Rb4HI3 (Cmmm)

Rb4HI3 was built from Rb4HCl3 (Cmmm) by replacing Cl by I.

The geometry is from r2SCAN (our DFT code, 500 eV cutoff) under symmetry constraints. Single-point runs followed with the hybrid HSE06 (our DFT code). Values from PBEsol (our DFT code) and the machine-learned potential MACE-MPA-0 follow a separate relaxation.

Computing times, on virtual CPUs of a shared Intel Xeon server
Method | k-points | One run
r2SCAN (our DFT code) | 3×3×5 | 2 min on 1 CPU
PBEsol (our DFT code) | 3×3×5 | 66 s on 1 CPU
rSCAN (Quantum ESPRESSO) | 3×3×5 | not given
HSE06 (our DFT code) | 2×2×3 | 1.9 min on 1 CPU
RS-DDH (VASP) | 2×2×3 | not given
MACE-MPA-0 | n/a | under 1 s on 1 CPU
One run is the wall time to compute the 8-atom cell from scratch, at fixed geometry with those k-points, plus any analysis of its bands, orbitals and charges, which differs between methods. One run of RS-DDH (VASP) leaves out the run for its permittivity.

Spin-orbit coupling is left out of the properties listed below, though the crystal holds I. The formation energy's elemental references include the I2 molecule.

data_Rb4HI3
_symmetry_space_group_name_H-M 'Cmmm'
_symmetry_Int_Tables_number 65
_cell_length_a 10.172
_cell_length_b 14.314
_cell_length_c 5.072
_cell_angle_alpha 90
_cell_angle_beta 90
_cell_angle_gamma 90
loop_
_atom_site_label
_atom_site_fract_x
_atom_site_fract_y
_atom_site_fract_z
H1 0 0.5 0.5
I1 0 0 0.5
I2 0.25 0.25 0
Rb1 0.271 0 0
Rb2 0 0.2669 0.5

At 0 K, r2SCAN finds a vibration that is very soft or unstable.

Property | r2SCAN | HSE06 | PBEsol | MACE-MPA-0
Band gap (eV) | 3.79 | 4.20 | 3.26 | n/a
Formation energy (eV/atom) | −1.406 | n/a | −1.239 | −1.238
Volume per atom (Å³) | 46.16 | n/a | 44.11 | 45.02
Bulk modulus (GPa) | n/a | n/a | 11 | 11
Long-wavelength refractive index | 1.63 | n/a | 1.70 | n/a
Shear modulus (GPa) | n/a | n/a | 5 | 5
Debye temperature from elasticity (K) | n/a | n/a | 117 | 118

In r2SCAN the valence edge is mainly H s; the conduction edge is mainly Rb s. The hybrid RS-DDH in the program VASP disagrees on the band gap, giving 5.73 eV.